NaLiSb2Se4 (Pmm2)

NaLiSb2Se4 was built from LiSbSe2 (I41/amd) by rearranging the Li and Sb atoms into a pattern of space group Pmmn, then making a 1 + 1 superlattice of Li and Na (100) planes (on the ordered crystal's own axes).

How was it computed?
Structure relaxed by r2SCAN in our DFT code. Also run on that structure: the hybrid HSE06@PBE (GPAW). Relaxed separately: PBE (our DFT code) and the machine-learned potential MACE-MPA-0.

Computing times, on virtual CPUs of a shared Intel Xeon (Granite Rapids) server
Method | k-points | One run
r2SCAN (our DFT code) | 6×4×3 | 2.2 min on 1 CPU
r2SCAN (VASP) | 6×4×3 | not given
PBE (our DFT code) | 6×4×3 | 71 s on 1 CPU
revTPSS (VASP) | 6×4×3 | not given
HSE06@PBE (GPAW) | 4×3×2 | not given
MACE-MPA-0 | n/a | under 1 s on 1 CPU
One run is the wall time to compute the 8-atom cell from scratch, at fixed geometry with those k-points, plus any analysis of its bands, orbitals and charges, which differs between methods.

Where are the atoms?
The crystal is orthorhombic, Pmm2 (No. 25), with a = 4.052 Å, b = 5.753 Å, c = 8.479 Å. Its sites are Na 1d (1/2, 1/2, 0.752); Sb 1d (1/2, 1/2, 0.234), 1a (0, 0, 0.512); Li 1a (0, 0, 0.028); Se 1c (1/2, 0, 0.733), 1c (1/2, 0, 0.243), 1b (0, 1/2, 0.010), 1b (0, 1/2, 0.488). Na has 6 Se at 2.88 to 3.02 Å; Li has 6 Se at 2.72 to 3.22 Å; Sb has 6 Se at 2.76 to 3.05 Å.

What does the calculation predict?
Property | Method and value
Band gap (eV) | r2SCAN gives 0.26, HSE06@PBE gives 0.49, PBE gives 0.19
Formation energy (eV/atom) | r2SCAN gives −0.693, PBE gives −0.612, MACE-MPA-0 gives −0.632
Volume per atom (Å³) | r2SCAN gives 24.71, PBE gives 25.38, MACE-MPA-0 gives 25.48

What is known of its stability?
At 0 K, MACE-MPA-0 finds it unstable, with imaginary vibration at the zone centre (down to 58i cm⁻¹).